Computed properties of LaGe2TaO8 (I-4)

This crystal was modelled from ScGe2TaO8 (I-4; itself made from HfGeO4 by substitution) by replacing Sc by La.

Method
Our DFT code relaxed the cell in r2SCAN, with our DFT code's soft PAW datasets, plane waves to 500 eV, Gaussian smearing of 0.02 eV. That geometry also served for the hybrid HSE06 (VASP).

Computing times, on virtual CPUs of a shared AMD EPYC server
Method | k-points | One run
r2SCAN (our DFT code) | 8×8×8 | 2.6 min on 1 CPU
r2SCAN+D3(BJ)-ATM (our DFT code) | 8×8×8 | 85 s on 1 CPU
LMBJ (VASP) | 8×8×8 | not given
B3LYP (VASP) | 3×3×3 | not given
HSE06 (VASP) | 3×3×3 | not given
HSE06+BSE (VASP) | 6×6×6 | not given
One run is the wall time to compute the 12-atom cell from scratch, at fixed geometry with those k-points, plus any analysis of its bands, orbitals and charges, which differs between methods. Semilocal runs correct the energies, forces and stresses of B3LYP (VASP) and HSE06 (VASP) for a coarse k-mesh, and a single run's time leaves them out. The time of a method with +BSE in its name includes its semilocal bands and screening, but not the run whose gap it borrows.

For the thermal conductivity, force constants were fitted to randomly displaced supercells, with k-meshes of their own, for the phonons' Boltzmann equation with three-phonon, four-phonon and isotope scattering. The crystal is perfect, ordered and at its 0 K volume, and conduction and scattering by electrons are left out. With r2SCAN or PBEsol, half of about 90 measured crystals came within a fifth and nine in ten within a factor of 2, not counting the softest and most anharmonic, for which no value is given. Heat that tunnels between modes is added, by Wigner's formula. A learned potential lacks long-range dipole forces, and is typically 10 to 25% from DFT. The HSE06 k-mesh is coarse, which can put its gap about 0.05 eV off.

Structure
The crystal is tetragonal (I-4). Its primitive cell in POSCAR format:
LaGe2TaO8
1.0
-2.4651 2.4651 5.5827
2.4651 -2.4651 5.5827
2.4651 2.4651 -5.5827
O La Ge Ta
8 1 2 1
Direct
0.1 0.4805 0.9014
0.8776 0.3365 0.0846
0.2519 0.7929 0.9154
0.5791 0.1987 0.0986
0.2071 0.1224 0.4589
0.5195 0.4209 0.6195
0.8013 0.9 0.3805
0.6635 0.7481 0.5411
0.25 0.75 0.5
0 0 0
0.75 0.25 0.5
0.5 0.5 0

Properties
Property | r2SCAN | HSE06
Band gap (eV) | 3.65 | 4.78
Formation energy (eV/atom) | −2.531 | n/a
Volume per atom (Å³) | 11.31 | n/a
Mean lattice thermal conductivity at 300 K (W/(m K)) | 2.78 | n/a

In r2SCAN the gap is indirect; the valence edge is mainly O p.

Stability
At 0 K, r2SCAN finds no imaginary vibration at the zone centre.